Cubic Au2NiSn from first principles

Au2NiSn was built from Cu2NiSn (Fm-3m) by replacing Cu by Au.

VASP relaxed the cell in PBEsol, with PBE PAW potentials (Ni, Sn_d, Au), a 500 eV cutoff, Gaussian smearing of 0.1 eV. A copy was also relaxed with the machine-learned potential MACE-MPA-0, TPSS (VASP) and LDA (Quantum ESPRESSO).

Computing times, on virtual CPUs of a shared Intel Xeon server
Method | k-points | One run
PBEsol (VASP) | 11×11×11 | not given
LDA (Quantum ESPRESSO) | 11×11×11 | 2.1 min on 2 CPUs
TPSS (VASP) | 11×11×11 | not given
MACE-MPA-0 | n/a | under 1 s on 1 CPU
One run is the wall time to compute the 4-atom cell from scratch, at fixed geometry with those k-points, plus any analysis of its bands, orbitals and charges, which differs between methods.

A machine-learned potential finds that this structure, once disturbed, distorts and gains at least 55 meV per atom. The properties listed below are for a state with no moment on Ni. The Fermi velocity is from interpolated bands, which at times puts it 10 to 20% too low. The density of states is a broadened average over interpolated bands, and can be 20% or more from the value at the Fermi level itself.

data_Au2NiSn
_symmetry_space_group_name_H-M 'Fm-3m'
_symmetry_Int_Tables_number 225
_cell_length_a 6.414
_cell_length_b 6.414
_cell_length_c 6.414
_cell_angle_alpha 90
_cell_angle_beta 90
_cell_angle_gamma 90
loop_
_atom_site_label
_atom_site_fract_x
_atom_site_fract_y
_atom_site_fract_z
Ni1 0 0 0.5
Au1 0.25 0.25 0.25
Sn1 0 0 0

At 0 K, PBEsol finds no imaginary vibration at the zone centre, though MACE-MPA-0 finds it unstable against strain. In PBEsol it is unstable against its elements.

Property | PBEsol | MACE-MPA-0 | TPSS | LDA
Formation energy (eV/atom) | 0.035 | 0.058 | n/a | n/a
Volume per atom (Å³) | 16.49 | 17.32 | 16.85 | 16.01
Density of states at E_F (states/eV per atom) | 0.57 | n/a | 0.59 | 0.54
Highest phonon at Γ (cm⁻¹) | 146 | 128 | n/a | n/a
Mean Fermi velocity (10⁵ m/s) | 6.1 | n/a | 5.9 | 6.5

It has no band gap in PBEsol.